Computed properties of Hf2ZrMoC4 (Pmmm)

Hf2ZrMoC4 was built from Ti2ZrMoC4 (Pmmm; itself made from HfZrC2 by substitution) by replacing Ti by Hf.

How was it computed?
r2SCAN: meta-GGA DFT (our DFT code), gave the structure
PBEsol: plane-wave DFT (our DFT code), relaxed for itself
PET-OMat-S: machine-learned potential, relaxed for itself
HISS: hybrid DFT (our DFT code), at the r2SCAN geometry

Computing times, on virtual CPUs of a shared Intel Xeon server
Method | k-points | One run
r2SCAN (our DFT code) | 13×9×6 | 2 min on 1 CPU
r2SCAN (GPAW) | 13×9×6 | not given
PBEsol (our DFT code) | 13×9×6 | 86 s on 1 CPU
HSE06 (our DFT code) | 11×7×5 | 69 s on 6 CPUs
HISS (our DFT code) | 11×7×5 | 77 s on 6 CPUs
PET-OMat-S | n/a | under 1 s on 1 CPU
PBEsol+DMFT (w2dynamics) | 12×8×6 | not given
One run is the wall time to compute the 8-atom cell from scratch, at fixed geometry with those k-points, plus any analysis of its bands, orbitals and charges, which differs between methods. DMFT's k-points and times are for primitive cells, which can have fewer atoms, and one run covers its bands and all the iterations of its loop.

The formation energy's elemental references include diamond-cubic C. HISS tends to make a metal's bands too wide and its moments too large, so a GGA is often nearer to measurement. HISS is a doubly range-separated hybrid on PBE, with exact exchange only at middle range. The density of states is a broadened average over interpolated bands, and can be 20% or more from the value at the Fermi level itself. A review of the runs doubts the density of states, as the average over energy may be far from the value at the Fermi level itself, and can even change the other way.

Where are the atoms?
data_Hf2ZrMoC4
_symmetry_space_group_name_H-M 'Pmmm'
_symmetry_Int_Tables_number 47
_cell_length_a 3.231
_cell_length_b 4.58
_cell_length_c 6.484
_cell_angle_alpha 90
_cell_angle_beta 90
_cell_angle_gamma 90
loop_
_atom_site_label
_atom_site_fract_x
_atom_site_fract_y
_atom_site_fract_z
C1 0 0.5 0.2606
C2 0.5 0 0
C3 0.5 0 0.5
Hf1 0 0 0.254
Zr1 0.5 0.5 0
Mo1 0.5 0.5 0.5

What does the calculation predict?
Property | Method and value
Formation energy (eV/atom) | r2SCAN gives −0.812, PBEsol gives −0.721, PET-OMat-S gives −0.717
Volume per atom (Å³) | r2SCAN gives 11.99, PBEsol gives 11.73, PET-OMat-S gives 12.02
Bulk modulus (GPa) | PBEsol gives 271, PET-OMat-S gives 249
Density of states at E_F (states/eV per atom) | r2SCAN gives 0.35, PBEsol gives 0.37, HISS gives 0.27
Shear modulus (GPa) | PBEsol gives 191, PET-OMat-S gives 173
Debye temperature from elasticity (K) | PBEsol gives 619, PET-OMat-S gives 592

It has no band gap in r2SCAN. It has none in HSE06 or HISS either. Dynamical mean-field theory (PBEsol+DMFT in w2dynamics; U = 3.2 eV and J = 0.53 eV on Mo d) describes the paramagnet at 600 K. Such results depend on U and J. The paramagnet is a Fermi liquid. It has a mass enhancement of 1.1 and no large unscreened d moment.

What is known of its stability?
At 0 K, PET-OMat-S finds it unstable, with imaginary vibration in a supercell of 32 atoms (down to 103i cm⁻¹).